Relaxed structures: Zr2Pt2Se7Te

In Zr2Pt2Se7Te, every Zr atom was replaced by Ti, Mo or Hf. Each began in the structure of Zr2Pt2Se7Te, and the atoms and the lattice relaxed within its symmetry.

Zr2Pt2Se7Te (P3m1), relaxed in rev-vdW-DF2 (VASP):
{"group": "P3m1", "cell": {"a": 3.805, "c": 22.654}, "sites": [["Pt", "1a", 0, 0, 0.7587], ["Pt", "1a", 0, 0, 0.9921], ["Se", "1b", "1/3", "2/3", 0.0492], ["Se", "1b", "1/3", "2/3", 0.3086], ["Se", "1b", "1/3", "2/3", 0.5784], ["Se", "1c", "2/3", "1/3", 0.1688], ["Se", "1c", "2/3", "1/3", 0.4387], ["Se", "1c", "2/3", "1/3", 0.6996], ["Se", "1c", "2/3", "1/3", 0.9361], ["Te", "1b", "1/3", "2/3", 0.8225], ["Zr", "1a", 0, 0, 0.2393], ["Zr", "1a", 0, 0, 0.5082]]}

Mo2Pt2Se7Te (P3m1), unstable to distortion according to a learned potential, relaxed in rev-vdW-DF2 (VASP):
{"group": "P3m1", "cell": {"a": 3.594, "c": 23.422}, "sites": [["Mo", "1a", 0, 0, 0.2502], ["Mo", "1a", 0, 0, 0.4999], ["Pt", "1a", 0, 0, 0.0089], ["Pt", "1a", 0, 0, 0.7381], ["Se", "1b", "1/3", "2/3", 0.0685], ["Se", "1b", "1/3", "2/3", 0.3167], ["Se", "1b", "1/3", "2/3", 0.5666], ["Se", "1c", "2/3", "1/3", 0.1838], ["Se", "1c", "2/3", "1/3", 0.4334], ["Se", "1c", "2/3", "1/3", 0.6768], ["Se", "1c", "2/3", "1/3", 0.9487], ["Te", "1b", "1/3", "2/3", 0.8084]]}

Hf2Pt2Se7Te (P3m1), relaxed in rev-vdW-DF2 (VASP):
{"group": "P3m1", "cell": {"a": 3.788, "c": 22.884}, "sites": [["Hf", "1a", 0, 0, 0.2402], ["Hf", "1a", 0, 0, 0.5073], ["Pt", "1a", 0, 0, 0.7583], ["Pt", "1a", 0, 0, 0.9925], ["Se", "1b", "1/3", "2/3", 0.0494], ["Se", "1b", "1/3", "2/3", 0.308], ["Se", "1b", "1/3", "2/3", 0.5757], ["Se", "1c", "2/3", "1/3", 0.1715], ["Se", "1c", "2/3", "1/3", 0.4393], ["Se", "1c", "2/3", "1/3", 0.6994], ["Se", "1c", "2/3", "1/3", 0.9366], ["Te", "1b", "1/3", "2/3", 0.822]]}

Ti2Pt2Se7Te (P3m1), held on the lattice of Zr2Pt2Se7Te, relaxed in rev-vdW-DF2 (VASP):
{"group": "P3m1", "cell": {"a": 3.805, "c": 22.654}, "sites": [["Pt", "1a", 0, 0, 0.7495], ["Pt", "1a", 0, 0, 0.9993], ["Se", "1b", "1/3", "2/3", 0.0565], ["Se", "1b", "1/3", "2/3", 0.307], ["Se", "1b", "1/3", "2/3", 0.569], ["Se", "1c", "2/3", "1/3", 0.18], ["Se", "1c", "2/3", "1/3", 0.4422], ["Se", "1c", "2/3", "1/3", 0.6905], ["Se", "1c", "2/3", "1/3", 0.9427], ["Te", "1b", "1/3", "2/3", 0.8143], ["Ti", "1a", 0, 0, 0.244], ["Ti", "1a", 0, 0, 0.505]]}
